Relaxed structures: Co2AgCu2

Shear strain was applied to Co2AgCu2 between [0001] and [1-100]. The strain is the decrease of the right angle between them, in hundredths of a radian. Indices refer to the conventional cell of the ordered crystal (R-3m). Only the atoms relaxed in the strained cells.

Co2AgCu2 (R-3m), +2.25% shear strain between [0001] and [1-100], spin-polarized, relaxed in PBEsol (VASP):
{"group": "C2/m", "cell": {"a": 4.476, "b": 2.584, "c": 10.571, "beta": 96.82}, "sites": [["Ag", "2a", 0, 0, 0], ["Co", "4i", 0.193, 0, 0.5884], ["Cu", "4i", 0.0884, 0.5, 0.7815]]}
